Relaxed structures: GaSb

The amount of Ge in GaSb was varied, by putting it in place of one Sb atom in cells of 32, 16 and 8 atoms. In each cell the atoms and the lattice relaxed.

Ge substituting for Sb in GaSb (F-43m), 6.25% Ge, relaxed in PBEsol (Quantum ESPRESSO):
{"group": "I-43m", "cell": {"a": 12.157}, "sites": [["Ga", "8c", 0.1164, 0.1164, 0.8836], ["Ga", "24g", 0.1256, 0.3742, 0.6258], ["Ge", "2a", 0, 0, 0], ["Sb", "6b", 0, 0, 0.5], ["Sb", "24g", 0.0014, 0.248, 0.752]]}

Ge substituting for Sb in GaSb (F-43m), 12.5% Ge, relaxed in PBEsol (Quantum ESPRESSO):
{"group": "F-43m", "cell": {"a": 12.1}, "sites": [["Ga", "16e", 0.1175, 0.1175, 0.1175], ["Ga", "16e", 0.1261, 0.1261, 0.6261], ["Ge", "4a", 0, 0, 0], ["Sb", "4b", 0, 0, 0.5], ["Sb", "24g", 0.003, 0.25, 0.25]]}

Ge substituting for Sb in GaSb (F-43m), 25% Ge, relaxed in PBEsol (Quantum ESPRESSO):
{"group": "P-43m", "cell": {"a": 5.999}, "sites": [["Ga", "4e", 0.237, 0.237, 0.237], ["Ge", "1a", 0, 0, 0], ["Sb", "3c", 0, 0.5, 0.5]]}
